KRuBi2O6 (R3)

This crystal was derived from LiRuBi2O6 (R3) by replacing Li by K.

The geometry is from PBEsol (VASP, 520 eV cutoff) under symmetry constraints. Single-point runs followed with r2SCAN (VASP) and TASK (VASP). Values from the machine-learned potential SevenNet-l3i5 follow a separate relaxation.

Computing times, on virtual CPUs of a shared Intel Xeon server
Method | k-points | One run
PBEsol (VASP) | 7×7×7 | 1.9 min on 8 CPUs
r2SCAN (VASP) | 7×7×7 | 14 min on 2 CPUs
TASK (VASP) | 7×7×7 | 12 min on 2 CPUs
HSE06 (VASP) | 6×6×6 | 89 min on 16 CPUs
SevenNet-l3i5 | n/a | under 1 s on 1 CPU
One run is the wall time to compute the 10-atom cell from scratch, at fixed geometry with those k-points, plus any analysis of its bands, orbitals and charges, which differs between methods. HSE06 (VASP) takes its exact exchange from every second k-point along each axis.

Spin-orbit coupling is left out of the properties listed below, though the crystal holds Bi. TASK is a meta-GGA for band gaps, whose exchange depends strongly on the kinetic energy density, with LDA correlation. The density of states is a broadened average over interpolated bands, and can be 20% or more from the value at the Fermi level itself. The spins were started parallel, and another order may lie lower.

The crystal is trigonal (R3). Its primitive cell in extended XYZ format, in Å:
10
Lattice="2.8832 1.6646 5.2139 -2.8832 1.6646 5.2139 0 -3.3293 5.2139" pbc="T T T"
K 0 0 0.129
O 0.963 -1.167 6.17
O -1.492 -0.25 6.17
O 0.529 1.417 6.17
O -0.851 -1.451 8.474
O -0.831 1.462 8.474
O 1.682 -0.011 8.474
Ru 0 0 7.425
Bi 0 0 12.393
Bi 0 0 4.254

Property | Method and value
Band gap (eV) | PBEsol gives 0.00, r2SCAN gives 0.00, TASK gives 0.12
Formation energy (eV/atom) | PBEsol gives −1.230, SevenNet-l3i5 gives −1.162
Spin moment per atom (μB) | PBEsol gives 0.12, r2SCAN gives 0.29, TASK gives 0.30
Volume per atom (Å³) | PBEsol gives 15.01, SevenNet-l3i5 gives 15.91
Bulk modulus (GPa) | SevenNet-l3i5 gives 66
Density of states at E_F (states/eV per atom) | PBEsol gives 0.51, r2SCAN gives 0.19

It has no band gap in PBEsol, and the states at the Fermi level are mainly Ru d and O p. PBEsol+DMFT in the program w2dynamics has no result, as its moments came out too far above those with which the cell was relaxed.

At 0 K, SevenNet-l3i5 finds it unstable, with imaginary vibration in a supercell of 80 atoms (down to 31i cm⁻¹).